Computed properties of In5Al2As7 (R3m)

In5Al2As7 was built from In5Al2P7 (R3m; itself made from InP by substitution) by replacing P by As.

Method
The geometry is from r2SCAN (500 eV cutoff) under symmetry constraints. Single-point runs followed with the hybrid HSE06.

Computing times, on virtual CPUs of a shared AMD EPYC server
Method | k-points | One run
r2SCAN | 7×7×7 | 2.7 min on 2 CPUs
CAM-B3LYP | 4×4×4 | 1.7 min on 6 CPUs
HSE06 | 4×4×4 | 70 s on 6 CPUs
One run is the wall time to compute the 14-atom cell from scratch, at fixed geometry with those k-points, plus any analysis of its bands, orbitals and charges, which differs between methods. Semilocal runs correct the energies, forces and stresses of HSE06 for a coarse k-mesh, and a single run's time leaves them out.

For the thermal conductivity, force constants were fitted to randomly displaced supercells, with k-meshes of their own, for the phonons' Boltzmann equation with three-phonon, four-phonon and isotope scattering. The crystal is perfect, ordered and at its 0 K volume, and conduction and scattering by electrons are left out. With r2SCAN or PBEsol, half of about 90 measured crystals came within a fifth and nine in ten within a factor of 2, not counting the softest and most anharmonic, for which no value is given. Where a gap was too narrow for Born charges, long-range dipole forces are left out, which in tests changed a value by up to about 10%. A random alloy can conduct several times less than an ordered one, and tens of times less if its masses differ widely. A learned potential lacks long-range dipole forces, and is typically 10 to 25% from DFT. The HSE06 k-mesh is coarse, which can put its gap about 0.05 eV off.

Properties
Property | r2SCAN | HSE06
Band gap (eV) | 0.58 | 0.87
Formation energy (eV/atom) | −0.438 | n/a
Volume per atom (Å³) | 26.81 | n/a
Mean lattice thermal conductivity at 300 K (W/(m K)) | 17.2 | n/a

In r2SCAN the gap is direct; the valence edge is mainly As p; the conduction edge is mainly In s and As s. CAM-B3LYP typically makes a semiconductor's gap 2.5 eV too wide. The hybrid CAM-B3LYP in a DFT program disagrees on the band gap, giving 3.09 eV. PBEsol in a DFT program disagrees on the band gap, giving 0.07 eV. The tight-binding model GFN1-xTB has no result, as it failed a test of convergence.

Stability
At 0 K, r2SCAN finds no imaginary vibration at the zone centre.

Structure
The crystal is trigonal (R3m). Its primitive cell in POSCAR format:
In5Al2As7
1.0
4.2301 0 0
-2.1151 -3.6634 0
0 2.4423 -24.2164
Al As In
2 7 5
Direct
0.4282 0.8564 0.2845
0.2861 0.5722 0.8582
0.0356 0.0711 0.1067
0.7516 0.5033 0.2549
0.4619 0.9238 0.3857
0.1777 0.3554 0.5331
0.8934 0.7869 0.6804
0.6095 0.2191 0.8286
0.3198 0.6396 0.9594
0.9993 0.9987 0.998
0.7151 0.4302 0.1454
0.1414 0.2829 0.4243
0.8572 0.7144 0.5716
0.573 0.146 0.7191